Computed properties of CuMnSeTe (R3m)

This crystal was derived from CuFeSeTe (R3m; itself made from MnSe by substitution) by replacing Fe by Mn.

PBEsol: plane-wave DFT (VASP), gave the structure
PET-OMat-S: machine-learned potential, relaxed for itself

Computing times, on virtual CPUs of a shared server
Method | k-points | One run
PBEsol (VASP) | 12×12×12 | 4 min on 2 CPUs
PET-OMat-S | n/a | under 1 s on 1 CPU
One run is the wall time to compute the 4-atom cell from scratch, at fixed geometry with those k-points, plus any analysis of its bands, orbitals and charges, which differs between methods.

The density of states is a broadened average over interpolated bands, and can be 20% or more from the value at the Fermi level itself. The formation energy's elemental references include antiferromagnetic fcc Mn. The Fermi velocity is from interpolated bands, which at times puts it 10 to 20% too low. Bulk CuMnSeTe was computed with parallel spins. At its relaxed geometry under PBEsol, the lower of two antiparallel starts ends about 30 meV per magnetic atom lower, so the moment, gap and stability given are not the ground state's.

data_CuMnSeTe
_symmetry_space_group_name_H-M 'R3m'
_symmetry_Int_Tables_number 160
_cell_length_a 3.753
_cell_length_b 3.753
_cell_length_c 18.638
_cell_angle_alpha 90
_cell_angle_beta 90
_cell_angle_gamma 120
loop_
_atom_site_label
_atom_site_fract_x
_atom_site_fract_y
_atom_site_fract_z
Mn1 0 0 0.9916
Cu1 0 0 0.5086
Se1 0 0 0.2488
Te1 0 0 0.751

At 0 K, PET-OMat-S finds no imaginary vibration in a supercell of 32 atoms.

Property | PBEsol | PET-OMat-S
Formation energy (eV/atom) | −0.108 | −0.155
Spin moment per atom (μB) | 1.01 | n/a
Volume per atom (Å³) | 18.94 | 20.02
Bulk modulus (GPa) | n/a | 65
Density of states at E_F (states/eV per atom) | 0.32 | n/a
Mean Fermi velocity (10⁵ m/s) | 6.1 | n/a

It has no band gap in PBEsol.